Trigonal CsK2Br3 from first principles

The starting structure is a calculated one from the Open Quantum Materials Database.

How was it computed?
The geometry is from r2SCAN (our DFT code, 500 eV cutoff) under symmetry constraints. Single-point runs followed with the hybrid HSE06 (our DFT code). Values from PBEsol (our DFT code) follow a separate relaxation.

Computing times, on virtual CPUs of a shared AMD EPYC server
Method | k-points | One run
r2SCAN (our DFT code) | 6×6×2 | 27 s on 1 CPU
PBEsol (our DFT code) | 6×6×2 | 16 s on 1 CPU
rSCAN (Quantum ESPRESSO) | 6×6×2 | not given
mBEEF (VASP) | 6×6×2 | not given
DD-r2SCANH (VASP) | 3×3×1 | not given
HSE06 (our DFT code) | 5×5×2 | 54 s on 1 CPU
RPA@r2SCAN (VASP) | n/a | not given
HSE06+BSE (VASP) | 5×5×2 | not given
One run is the wall time to compute the 6-atom cell from scratch, at fixed geometry with those k-points, plus any analysis of its bands, orbitals and charges, which differs between methods. One run of DD-r2SCANH (VASP) leaves out the run for its permittivity. Semilocal runs correct the energies, forces and stresses of HSE06 (our DFT code) for a coarse k-mesh, and a single run's time leaves them out. The time of a method with +BSE in its name includes its semilocal bands and screening, but not the run whose gap it borrows. The RPA's time for a cell covers about twenty starts of its program, on the primitive cell and several k-meshes, which count as one run.

The formation energy's elemental references include the Br2 molecule. The HSE06 k-mesh is coarse, which can put its gap about 0.05 eV off.

Where are the atoms?
The crystal is trigonal (P-3m1). Its primitive cell in JSON:
{"lattice_angstrom": [[4.8122, 0.0, 0.0], [-2.4061, 4.1675, 0.0], [0.0, 0.0, 11.9653]], "species": ["K", "K", "Br", "Br", "Br", "Cs"], "fractional": [[0.3333, 0.6667, 0.3456], [0.6667, 0.3333, 0.6544], [0.0, 0.0, 0.5], [0.3333, 0.6667, 0.8084], [0.6667, 0.3333, 0.1916], [0.0, 0.0, 0.0]]}

Cs has 6 Br at 3.60 Å; K has 6 Br at 3.33 to 3.34 Å.

What is known of its stability?
At 0 K, r2SCAN finds no imaginary vibration at the zone centre. The RPA's numerical error is about 5 meV per atom in a crystal with a clear gap and 15 in one without, or at times three times that, so it doesn't resolve smaller differences. In RPA@r2SCAN (VASP), at the r2SCAN geometry, this crystal's formation energy from the elements is −2.095 eV/atom, and another structure, of space group Immm, lies 9 meV/atom higher.

What does the calculation predict?
Band gap (eV): r2SCAN gives 4.91, HSE06 gives 5.46, PBEsol gives 4.26
Formation energy (eV/atom): r2SCAN gives −2.081, PBEsol gives −1.862
Volume per atom (Å³): r2SCAN gives 39.99, PBEsol gives 38.66
Mean static permittivity: r2SCAN gives 5.0, PBEsol gives 5.6
Bulk modulus (GPa): PBEsol gives 14
Harmonic-mean electron mass (m_e): r2SCAN gives 0.392, HSE06 gives 0.383, PBEsol gives 0.367

In r2SCAN the gap is direct; the valence edge is mainly Br p. The hybrid DD-r2SCANH in the program VASP disagrees on the band gap, giving 7.46 eV. Excitons were added by the Bethe-Salpeter equation (HSE06+BSE, in VASP), on PBEsol bands moved rigidly to the gap of HSE06. The equation's k-mesh and limited bands can put its refractive index 5% off, or 10% near the absorption edge. HSE06's gap is often 1 to 3 eV too narrow in a wide-gap crystal, and about 1 eV in a thin film, which puts the excitons too low by as much, and an index up to 15% too high. In HSE06+BSE, the mean refractive index at 589 nm is 1.81.